Relaxed structures: Cs2TeBr6

In Cs2TeBr6, one Br atom in 24 was replaced by O or Cl. All runs used one cell of 36 atoms, in which the atoms and the lattice relaxed.

Cs2TeBr6 (Fm-3m), relaxed in r2SCAN+D3(BJ) (our DFT code):
{"group": "Fm-3m", "cell": {"a": 10.927}, "sites": [["Br", "24e", 0, 0, 0.2488], ["Cs", "8c", 0.25, 0.25, 0.25], ["Te", "4a", 0, 0, 0]]}

O substituting for Br in Cs2TeBr6 (Fm-3m), 1 in 24, relaxed in r2SCAN (our DFT code):
{"group": "P4mm", "cell": {"a": 10.967, "c": 11.084}, "sites": [["Br", "1a", 0, 0, 0.2465], ["Br", "1a", 0, 0, 0.7562], ["Br", "1b", 0.5, 0.5, 0.7522], ["Br", "2c", 0, 0.5, 0.255], ["Br", "2c", 0, 0.5, 0.746], ["Br", "4e", 0, 0.2479, 0.0018], ["Br", "4e", 0, 0.2525, 0.5], ["Br", "4f", 0.2482, 0.5, 0.5006], ["Br", "4f", 0.2529, 0.5, 0.0037], ["Cs", "4d", 0.2532, 0.2532, 0.7515], ["Cs", "4d", 0.2557, 0.2557, 0.2503], ["O", "1b", 0.5, 0.5, 0.1866], ["Te", "1a", 0, 0, 0.0017], ["Te", "1b", 0.5, 0.5, 0.0234], ["Te", "2c", 0, 0.5, 0.5]]}

O substituting for Br in Cs2TeBr6 (Fm-3m), 1 in 24, relaxed in PBEsol (our DFT code):
{"group": "P4mm", "cell": {"a": 10.771, "c": 10.887}, "sites": [["Br", "1a", 0, 0, 0.2496], ["Br", "1a", 0, 0, 0.7533], ["Br", "1b", 0.5, 0.5, 0.7507], ["Br", "2c", 0, 0.5, 0.2521], ["Br", "2c", 0, 0.5, 0.7491], ["Br", "4e", 0, 0.2494, 0.4998], ["Br", "4e", 0, 0.2509, 0.002], ["Br", "4f", 0.2492, 0.5, 0.0017], ["Br", "4f", 0.2513, 0.5, 0.5019], ["Cs", "4d", 0.2529, 0.2529, 0.7519], ["Cs", "4d", 0.2565, 0.2565, 0.2503], ["O", "1b", 0.5, 0.5, 0.1892], ["Te", "1a", 0, 0, 0.002], ["Te", "1b", 0.5, 0.5, 0.0218], ["Te", "2c", 0, 0.5, 0.5003]]}

O substituting for Br in Cs2TeBr6 (Fm-3m), 1 in 24, relaxed in r2SCAN+D3(BJ) (our DFT code):
{"group": "P4mm", "cell": {"a": 10.83, "c": 10.944}, "sites": [["Br", "1a", 0, 0, 0.249], ["Br", "1a", 0, 0, 0.7535], ["Br", "1b", 0.5, 0.5, 0.7502], ["Br", "2c", 0, 0.5, 0.2524], ["Br", "2c", 0, 0.5, 0.7486], ["Br", "4e", 0, 0.2499, 0.4999], ["Br", "4e", 0, 0.2504, 0.0018], ["Br", "4f", 0.2503, 0.5, 0.0033], ["Br", "4f", 0.2509, 0.5, 0.5004], ["Cs", "4d", 0.2528, 0.2528, 0.7516], ["Cs", "4d", 0.2563, 0.2563, 0.2505], ["O", "1b", 0.5, 0.5, 0.1894], ["Te", "1a", 0, 0, 0.0018], ["Te", "1b", 0.5, 0.5, 0.024], ["Te", "2c", 0, 0.5, 0.4999]]}

Cl substituting for Br in Cs2TeBr6 (Fm-3m), 1 in 24, relaxed in r2SCAN (our DFT code):
{"group": "P4mm", "cell": {"a": 11.045, "c": 11.054}, "sites": [["Br", "1a", 0, 0, 0.2469], ["Br", "1a", 0, 0, 0.7542], ["Br", "1b", 0.5, 0.5, 0.7553], ["Br", "2c", 0, 0.5, 0.2536], ["Br", "2c", 0, 0.5, 0.7462], ["Br", "4e", 0, 0.2465, 0.0008], ["Br", "4e", 0, 0.2536, 0.4998], ["Br", "4f", 0.2468, 0.5, 0.4994], ["Br", "4f", 0.2535, 0.5, 0.0023], ["Cl", "1b", 0.5, 0.5, 0.2336], ["Cs", "4d", 0.2502, 0.2502, 0.7499], ["Cs", "4d", 0.2514, 0.2514, 0.2498], ["Te", "1a", 0, 0, 0.0009], ["Te", "1b", 0.5, 0.5, 0.0019], ["Te", "2c", 0, 0.5, 0.4997]]}

Cl substituting for Br in Cs2TeBr6 (Fm-3m), 1 in 24, relaxed in r2SCAN+D3(BJ) (our DFT code):
{"group": "P4mm", "cell": {"a": 10.907, "c": 10.91}, "sites": [["Br", "1a", 0, 0, 0.2495], ["Br", "1a", 0, 0, 0.7514], ["Br", "1b", 0.5, 0.5, 0.7529], ["Br", "2c", 0, 0.5, 0.2507], ["Br", "2c", 0, 0.5, 0.7487], ["Br", "4e", 0, 0.2492, 0.0008], ["Br", "4e", 0, 0.2509, 0.4995], ["Br", "4f", 0.2495, 0.5, 0.499], ["Br", "4f", 0.2509, 0.5, 0.0021], ["Cl", "1b", 0.5, 0.5, 0.2368], ["Cs", "4d", 0.2501, 0.2501, 0.7505], ["Cs", "4d", 0.2516, 0.2516, 0.2504], ["Te", "1a", 0, 0, 0.0009], ["Te", "1b", 0.5, 0.5, 0.0019], ["Te", "2c", 0, 0.5, 0.4994]]}

Cl substituting for Br in Cs2TeBr6 (Fm-3m), 1 in 24, relaxed in PBEsol+D3 (SIESTA):
{"group": "P4mm", "cell": {"a": 10.734, "c": 10.753}, "sites": [["Br", "1a", 0, 0, 0.2547], ["Br", "1a", 0, 0, 0.7468], ["Br", "1b", 0.5, 0.5, 0.7484], ["Br", "2c", 0, 0.5, 0.2457], ["Br", "2c", 0, 0.5, 0.7537], ["Br", "4e", 0, 0.2456, 0.4995], ["Br", "4e", 0, 0.2545, 0.001], ["Br", "4f", 0.2456, 0.5, 0.0015], ["Br", "4f", 0.2548, 0.5, 0.4991], ["Cl", "1b", 0.5, 0.5, 0.2431], ["Cs", "4d", 0.2497, 0.2497, 0.7502], ["Cs", "4d", 0.2523, 0.2523, 0.2502], ["Te", "1a", 0, 0, 0.0013], ["Te", "1b", 0.5, 0.5, 0.0018], ["Te", "2c", 0, 0.5, 0.4995]]}
